Relaxed structures: Au2Al

In Au2Al, every Au atom was replaced by Cu, Ag or Pt. Each began in the structure of Au2Al, and the atoms and the lattice relaxed within its symmetry.

Au2Al (Fm-3m), relaxed in LDA (Quantum ESPRESSO):
{"group": "Fm-3m", "cell": {"a": 5.952}, "sites": [["Al", "4a", 0, 0, 0], ["Au", "8c", 0.25, 0.25, 0.25]]}

Au2Al (Fm-3m), relaxed in r2SCAN-L (VASP):
{"group": "Fm-3m", "cell": {"a": 6.081}, "sites": [["Al", "4a", 0, 0, 0], ["Au", "8c", 0.25, 0.25, 0.25]]}

Au2Al (Fm-3m), relaxed in rSCAN (VASP):
{"group": "Fm-3m", "cell": {"a": 6.043}, "sites": [["Al", "4a", 0, 0, 0], ["Au", "8c", 0.25, 0.25, 0.25]]}

Au2Al (Fm-3m), relaxed in HSE12s (VASP):
{"group": "Fm-3m", "cell": {"a": 6.038}, "sites": [["Al", "4a", 0, 0, 0], ["Au", "8c", 0.25, 0.25, 0.25]]}

Au2Al (Fm-3m), relaxed in HSE06 (VASP):
{"group": "Fm-3m", "cell": {"a": 6.044}, "sites": [["Al", "4a", 0, 0, 0], ["Au", "8c", 0.25, 0.25, 0.25]]}

Au2Al (Fm-3m), relaxed in BLYP (SIESTA):
{"group": "Fm-3m", "cell": {"a": 6.256}, "sites": [["Al", "4a", 0, 0, 0], ["Au", "8c", 0.25, 0.25, 0.25]]}

Cu2Al (Fm-3m), unstable to distortion according to a learned potential, relaxed in r2SCAN (VASP):
{"group": "Fm-3m", "cell": {"a": 5.632}, "sites": [["Al", "4a", 0, 0, 0], ["Cu", "8c", 0.25, 0.25, 0.25]]}

Cu2Al (Fm-3m), unstable to distortion according to a learned potential, relaxed in PBEsol (VASP):
{"group": "Fm-3m", "cell": {"a": 5.617}, "sites": [["Al", "4a", 0, 0, 0], ["Cu", "8c", 0.25, 0.25, 0.25]]}

Cu2Al (Fm-3m), unstable to distortion according to a learned potential, relaxed in LDA (Quantum ESPRESSO):
{"group": "Fm-3m", "cell": {"a": 5.538}, "sites": [["Al", "4a", 0, 0, 0], ["Cu", "8c", 0.25, 0.25, 0.25]]}

Cu2Al (Fm-3m), unstable to distortion according to a learned potential, relaxed in r2SCAN-L (VASP):
{"group": "Fm-3m", "cell": {"a": 5.653}, "sites": [["Al", "4a", 0, 0, 0], ["Cu", "8c", 0.25, 0.25, 0.25]]}

Cu2Al (Fm-3m), unstable to distortion according to a learned potential, relaxed in rSCAN (VASP):
{"group": "Fm-3m", "cell": {"a": 5.636}, "sites": [["Al", "4a", 0, 0, 0], ["Cu", "8c", 0.25, 0.25, 0.25]]}

Cu2Al (Fm-3m), unstable to distortion according to a learned potential, relaxed in HSE06 (VASP):
{"group": "Fm-3m", "cell": {"a": 5.689}, "sites": [["Al", "4a", 0, 0, 0], ["Cu", "8c", 0.25, 0.25, 0.25]]}

Cu2Al (Fm-3m), unstable to distortion according to a learned potential, relaxed in BLYP (SIESTA):
{"group": "Fm-3m", "cell": {"a": 5.833}, "sites": [["Al", "4a", 0, 0, 0], ["Cu", "8c", 0.25, 0.25, 0.25]]}

Ag2Al (Fm-3m), relaxed in r2SCAN (VASP):
{"group": "Fm-3m", "cell": {"a": 6.102}, "sites": [["Ag", "8c", 0.25, 0.25, 0.25], ["Al", "4a", 0, 0, 0]]}

Ag2Al (Fm-3m), relaxed in PBEsol (VASP):
{"group": "Fm-3m", "cell": {"a": 6.053}, "sites": [["Ag", "8c", 0.25, 0.25, 0.25], ["Al", "4a", 0, 0, 0]]}

Ag2Al (Fm-3m), relaxed in LDA (Quantum ESPRESSO):
{"group": "Fm-3m", "cell": {"a": 5.977}, "sites": [["Ag", "8c", 0.25, 0.25, 0.25], ["Al", "4a", 0, 0, 0]]}

Ag2Al (Fm-3m), relaxed in r2SCAN-L (VASP):
{"group": "Fm-3m", "cell": {"a": 6.141}, "sites": [["Ag", "8c", 0.25, 0.25, 0.25], ["Al", "4a", 0, 0, 0]]}

Ag2Al (Fm-3m), relaxed in rSCAN (VASP):
{"group": "Fm-3m", "cell": {"a": 6.101}, "sites": [["Ag", "8c", 0.25, 0.25, 0.25], ["Al", "4a", 0, 0, 0]]}

Ag2Al (Fm-3m), relaxed in HSE06 (VASP):
{"group": "Fm-3m", "cell": {"a": 6.142}, "sites": [["Ag", "8c", 0.25, 0.25, 0.25], ["Al", "4a", 0, 0, 0]]}

Ag2Al (Fm-3m), relaxed in BLYP (SIESTA):
{"group": "Fm-3m", "cell": {"a": 6.34}, "sites": [["Ag", "8c", 0.25, 0.25, 0.25], ["Al", "4a", 0, 0, 0]]}

Pt2Al (Fm-3m), relaxed in LDA (Quantum ESPRESSO):
{"group": "Fm-3m", "cell": {"a": 5.712}, "sites": [["Al", "4a", 0, 0, 0], ["Pt", "8c", 0.25, 0.25, 0.25]]}

Pt2Al (Fm-3m), relaxed in r2SCAN-L (VASP):
{"group": "Fm-3m", "cell": {"a": 5.812}, "sites": [["Al", "4a", 0, 0, 0], ["Pt", "8c", 0.25, 0.25, 0.25]]}

Pt2Al (Fm-3m), relaxed in rSCAN (VASP):
{"group": "Fm-3m", "cell": {"a": 5.779}, "sites": [["Al", "4a", 0, 0, 0], ["Pt", "8c", 0.25, 0.25, 0.25]]}

Pt2Al (Fm-3m), relaxed in HSE12s (VASP):
{"group": "Fm-3m", "cell": {"a": 5.746}, "sites": [["Al", "4a", 0, 0, 0], ["Pt", "8c", 0.25, 0.25, 0.25]]}

Pt2Al (Fm-3m), relaxed in BLYP (SIESTA):
{"group": "Fm-3m", "cell": {"a": 5.947}, "sites": [["Al", "4a", 0, 0, 0], ["Pt", "8c", 0.25, 0.25, 0.25]]}

Pt2Al (Fm-3m), held on the lattice of Au2Al, relaxed in r2SCAN (VASP):
{"group": "Fm-3m", "cell": {"a": 6.039}, "sites": [["Al", "4a", 0, 0, 0], ["Pt", "8c", 0.25, 0.25, 0.25]]}

Pt2Al (Fm-3m), held on the lattice of Au2Al, relaxed in PBEsol (VASP):
{"group": "Fm-3m", "cell": {"a": 6.006}, "sites": [["Al", "4a", 0, 0, 0], ["Pt", "8c", 0.25, 0.25, 0.25]]}

Pt2Al (Fm-3m), held on the lattice of Au2Al, relaxed in LDA (Quantum ESPRESSO):
{"group": "Fm-3m", "cell": {"a": 5.952}, "sites": [["Al", "4a", 0, 0, 0], ["Pt", "8c", 0.25, 0.25, 0.25]]}

Pt2Al (Fm-3m), held on the lattice of Au2Al, relaxed in r2SCAN-L (VASP):
{"group": "Fm-3m", "cell": {"a": 6.081}, "sites": [["Al", "4a", 0, 0, 0], ["Pt", "8c", 0.25, 0.25, 0.25]]}

Pt2Al (Fm-3m), held on the lattice of Au2Al, relaxed in rSCAN (VASP):
{"group": "Fm-3m", "cell": {"a": 6.043}, "sites": [["Al", "4a", 0, 0, 0], ["Pt", "8c", 0.25, 0.25, 0.25]]}

Pt2Al (Fm-3m), held on the lattice of Au2Al, relaxed in HSE06 (VASP):
{"group": "Fm-3m", "cell": {"a": 6.044}, "sites": [["Al", "4a", 0, 0, 0], ["Pt", "8c", 0.25, 0.25, 0.25]]}

Pt2Al (Fm-3m), held on the lattice of Au2Al, relaxed in BLYP (SIESTA):
{"group": "Fm-3m", "cell": {"a": 6.256}, "sites": [["Al", "4a", 0, 0, 0], ["Pt", "8c", 0.25, 0.25, 0.25]]}
